Relaxed structures: TiMoC

Films of TiMoC with (100) faces were cut to different thicknesses. Each has the bulk's composition, and bare surfaces. The in-plane lattice was held at the bulk's, and all atoms relaxed.

TiMoC (I-4m2), relaxed in r2SCAN (VASP):
{"group": "I-4m2", "cell": {"a": 4.267, "c": 8.535}, "sites": [["C", "2b", 0, 0, 0.5], ["C", "2d", 0, 0.5, 0.75], ["Mo", "4f", 0, 0.5, 0.5165], ["Ti", "4e", 0, 0, 0.2555]]}

The (100) surface of TiMoC (I-4m2), 4.2 Å film, relaxed in r2SCAN (VASP):
12
Lattice="8.5355 0 0 0 4.2666 0 0 0 15.114" pbc="T T F"
C 6.345 0 6.293
C 0.043 2.133 6.255
Ti 6.501 2.133 6.471
Ti 2.099 2.133 6.61
Mo 4.394 0 6.735
Mo 8.358 0 6.661
Mo 0.126 2.133 8.379
Ti 6.367 0 8.504
Mo 4.091 2.133 8.453
Ti 2.233 0 8.643
C 2.077 2.133 8.821
C 4.311 0 8.859

The (100) surface of TiMoC (I-4m2), 4.2 Å film, relaxed in PBEsol (VASP):
12
Lattice="8.4882 0 0 0 4.2282 0 0 0 15.114" pbc="T T F"
C 6.312 0 6.301
C 0.042 2.114 6.275
Ti 6.451 2.114 6.492
Mo 8.317 0 6.645
Ti 2.104 2.114 6.617
Mo 4.36 0 6.738
Mo 0.116 2.114 8.376
Ti 6.348 0 8.497
Mo 4.073 2.114 8.469
Ti 2.207 0 8.622
C 4.286 0 8.839
C 2.068 2.114 8.813

The (100) surface of TiMoC (I-4m2), 6.3 Å film, relaxed in r2SCAN (VASP):
18
Lattice="8.5355 0 0 0 4.2666 0 0 0 17.228" pbc="T T F"
C 6.385 0 6.342
C 0.03 2.133 6.371
Ti 2.059 2.133 6.544
Ti 6.505 2.133 6.521
Mo 4.434 0 6.663
Mo 8.373 0 6.717
Ti 2.153 0 8.614
C 4.28 0 8.614
Ti 6.423 0 8.614
Mo 0.041 2.133 8.614
C 2.084 2.133 8.614
Mo 4.132 2.133 8.614
Mo 8.373 0 10.511
Mo 4.434 0 10.565
Ti 2.059 2.133 10.684
Ti 6.505 2.133 10.707
C 6.385 0 10.886
C 0.03 2.133 10.857

The (100) surface of TiMoC (I-4m2), 6.3 Å film, relaxed in PBEsol (VASP):
18
Lattice="8.4882 0 0 0 4.2282 0 0 0 17.228" pbc="T T F"
C 6.356 0 6.362
C 0.027 2.114 6.401
Ti 2.057 2.114 6.558
Ti 6.46 2.114 6.556
Mo 4.401 0 6.666
Mo 8.335 0 6.719
Ti 2.139 0 8.614
C 4.251 0 8.614
Ti 6.373 0 8.614
Mo 0.051 2.114 8.614
C 2.076 2.114 8.614
Mo 4.111 2.114 8.614
Mo 8.335 0 10.509
Mo 4.401 0 10.562
Ti 2.057 2.114 10.67
Ti 6.46 2.114 10.672
C 0.027 2.114 10.827
C 6.356 0 10.866

The (100) surface of TiMoC (I-4m2), 8.5 Å film, relaxed in r2SCAN (VASP):
24
Lattice="8.5355 0 0 0 4.2666 0 0 0 19.3421" pbc="T T F"
C 6.369 0 6.351
C 0.032 2.133 6.361
Ti 2.08 2.133 6.52
Ti 6.497 2.133 6.552
Mo 4.404 0 6.672
Mo 8.37 0 6.693
Ti 2.154 0 8.618
Ti 6.401 0 8.613
Mo 0.1 2.133 8.611
C 2.114 2.133 8.585
Mo 4.144 2.133 8.577
C 4.281 0 8.654
Mo 4.367 0 10.731
C 0.013 2.133 10.688
Ti 2.133 2.133 10.729
Ti 6.422 2.133 10.724
C 6.382 0 10.757
Mo 8.412 0 10.765
Mo 4.102 2.133 12.649
Mo 0.136 2.133 12.67
Ti 2.229 0 12.79
Ti 6.348 0 12.822
C 4.299 0 12.981
C 2.101 2.133 12.991

The (100) surface of TiMoC (I-4m2), 8.5 Å film, relaxed in PBEsol (VASP):
24
Lattice="8.4882 0 0 0 4.2282 0 0 0 19.3421" pbc="T T F"
C 6.341 0 6.381
C 0.03 2.114 6.392
Ti 2.074 2.114 6.542
Ti 6.456 2.114 6.592
Mo 4.374 0 6.685
Mo 8.334 0 6.702
Ti 2.143 0 8.625
Ti 6.356 0 8.629
Mo 0.094 2.114 8.614
C 2.103 2.114 8.593
Mo 4.126 2.114 8.591
C 4.253 0 8.662
Mo 4.338 0 10.728
C 6.347 0 10.749
C 0.009 2.114 10.68
Ti 2.112 2.114 10.713
Ti 6.387 2.114 10.717
Mo 8.37 0 10.751
Mo 4.09 2.114 12.64
Mo 0.13 2.114 12.657
Ti 2.212 0 12.75
Ti 6.319 0 12.801
C 4.274 0 12.95
C 2.097 2.114 12.961
